Computed properties of IrPt2Ni5Si8 (Pm)

The starting structure is that of NiSi (Pnma), with 1/8 of the Ni replaced by Ir and 1/4 of the Ni replaced by Pt in one ordered arrangement.

How was it computed?
The DFT code relaxed the cell in PBEsol, with the DFT code's soft PAW datasets, plane waves to 420 eV, Gaussian smearing of 0.1 eV. A copy was also relaxed with the machine-learned potential PET-OMat-S.

Computing times, on virtual CPUs of a shared Intel Xeon (Granite Rapids) server
Method | k-points | One run
PBEsol | 4×10×4 | 3.5 min on 2 CPUs
r2SCAN | 4×10×4 | 8.6 min on 1 CPU
PET-OMat-S | n/a | under 1 s on 1 CPU
One run is the wall time to compute the 16-atom cell from scratch, at fixed geometry with those k-points, plus any analysis of its bands, orbitals and charges, which differs between methods.

The density of states is a broadened average over interpolated bands, and can be 20% or more from the value at the Fermi level itself. The properties listed below are for a state with no moment on Ni. The k-mesh alone can make changes of about 3% in the density of states, so its trend here is hardly resolved.

Where are the atoms?
The crystal is monoclinic, Pm (No. 6), with a = 7.794 Å, b = 3.409 Å, c = 7.796 Å, β = 95.0°. Its sites are Si 1b (0.135, 1/2, 0.700), 1a (0.892, 0, 0.286), 1b (0.693, 1/2, 0.631), 1a (0.288, 0, 0.384), 1b (0.621, 1/2, 0.187), 1a (0.386, 0, 0.799), 1b (0.202, 1/2, 0.125), 1a (0.791, 0, 0.894); Ni 1b (0.097, 1/2, 0.399), 1b (0.400, 1/2, 0.595), 1a (0.410, 0, 0.095), 1b (0.589, 1/2, 0.898), 1b (0.898, 1/2, 0.094); Ir 1a (0.099, 0, 0.914); Pt 1a (0.910, 0, 0.593), 1a (0.589, 0, 0.404).

What does the calculation predict?
Formation energy (eV/atom): PBEsol gives −0.646, PET-OMat-S gives −0.549
Volume per atom (Å³): PBEsol gives 12.90, PET-OMat-S gives 13.27
Bulk modulus (GPa): PET-OMat-S gives 172
Density of states within 0.4 eV of E_F (states/eV per atom): PBEsol gives 0.26

It has no band gap in PBEsol.

What is known of its stability?
At 0 K, PET-OMat-S finds it unstable, with imaginary vibration in a supercell of 64 atoms (down to 27i cm⁻¹).